Computed properties of SnCdZn2O4 (Amm2)

SnCdZn2O4 was modelled from MgCdZn2O4 (Amm2; itself made from ZnO by substitution) by replacing Mg by Sn.

The geometry is from PBE (VASP, 520 eV cutoff) under symmetry constraints. Values from the machine-learned potential PET-OMat-S follow a separate relaxation.

Computing times, on virtual CPUs of a shared server
Method | k-points | One run
PBE (VASP) | 11×6×6 | 2.9 min on 2 CPUs
PET-OMat-S | n/a | under 1 s on 1 CPU
One run is the wall time to compute the 8-atom cell from scratch, at fixed geometry with those k-points, plus any analysis of its bands, orbitals and charges, which differs between methods.

A machine-learned potential finds that this structure, once disturbed, distorts and gains at least 53 meV per atom.

The crystal is orthorhombic (Amm2). Its primitive cell in fractional coordinates:
a, b, c = 3.442, 6.106, 6.106 Å; α, β, γ = 84.6°, 90°, 90°
O 0.5 0.8055 0.2055
O 0.5 0.2055 0.8055
O 0 0.656 0.656
O 0 0.337 0.337
Sn 0.5 0.8179 0.8179
Zn 0 0.6718 0.3209
Zn 0 0.3209 0.6718
Cd 0.5 0.1853 0.1853

Zn has 4 O at 2.00 to 2.04 Å; Cd has 4 O at 2.20 to 2.31 Å; Sn has 4 O at 2.26 to 2.36 Å.

Method | Band gap (eV) | Formation energy (eV/atom) | Volume per atom (Å³)
PBE | 0.32 | −1.146 | 15.97
PET-OMat-S | n/a | n/a | 15.93

In PBE the gap is indirect; the valence edge is mainly O p and Sn s.

At 0 K, PET-OMat-S finds it unstable, with imaginary vibration at the zone centre (down to 37i cm⁻¹).